Orthorhombic Li3Lu2ScPt3Si3 from first principles

This crystal was derived from LiScPtGe (F-43m) by replacing 66.7% of the Sc by Lu in an ordered pattern, then replacing Ge by Si.

We optimised the atoms and lattice with plane-wave r2SCAN, keeping the symmetry. For comparison we relaxed it with the hybrid HSE06 and the machine-learned potential PET-OMAD-S.

Computing times, on virtual CPUs of a shared AMD EPYC server
Method | k-points | One run
r2SCAN | 8×8×8 | 3.9 min on 1 CPU
r2SCAN+SOC | 8×8×8 | 3.4 min on 4 CPUs
HSE06 | 4×4×4 | 1.8 min on 2 CPUs
PET-OMAD-S | n/a | under 1 s on 1 CPU
One run is the wall time to compute the 12-atom cell from scratch, at fixed geometry with those k-points, plus any analysis of its bands, orbitals and charges, which differs between methods. Semilocal runs correct the energies, forces and stresses of HSE06 for a coarse k-mesh, and a single run's time leaves them out.

Spin-orbit coupling is left out of the properties listed below, though the crystal holds Pt. The HSE06 k-mesh is coarse, which can put its gap about 0.05 eV off.

{"space_group": "Imm2 (No. 44)", "abc_angstrom": [4.436, 13.329, 6.288], "angles": [90, 90, 90], "sites": [["Li", "2a", 0, 0, 0.9884], ["Li", "4d", 0, 0.3363, 0.0066], ["Sc", "2b", 0, 0.5, 0.2497], ["Lu", "4d", 0, 0.1658, 0.2501], ["Si", "2b", 0.5, 0, 0.2495], ["Si", "4d", 0, 0.1662, 0.7504], ["Pt", "2a", 0, 0, 0.5114], ["Pt", "4d", 0, 0.3369, 0.4933]]}

Property | Method and value
Band gap (eV) | r2SCAN gives 1.19, HSE06 gives 1.35
Formation energy (eV/atom) | r2SCAN gives −0.931, HSE06 gives −0.978, PET-OMAD-S gives −0.858
Volume per atom (Å³) | r2SCAN gives 15.49, HSE06 gives 15.50, PET-OMAD-S gives 15.39
Bulk modulus (GPa) | PET-OMAD-S gives 122
Highest TO phonon at Γ (cm⁻¹) | r2SCAN gives 405, PET-OMAD-S gives 401

In r2SCAN the gap is indirect.

At 0 K, r2SCAN finds no imaginary vibration at the zone centre.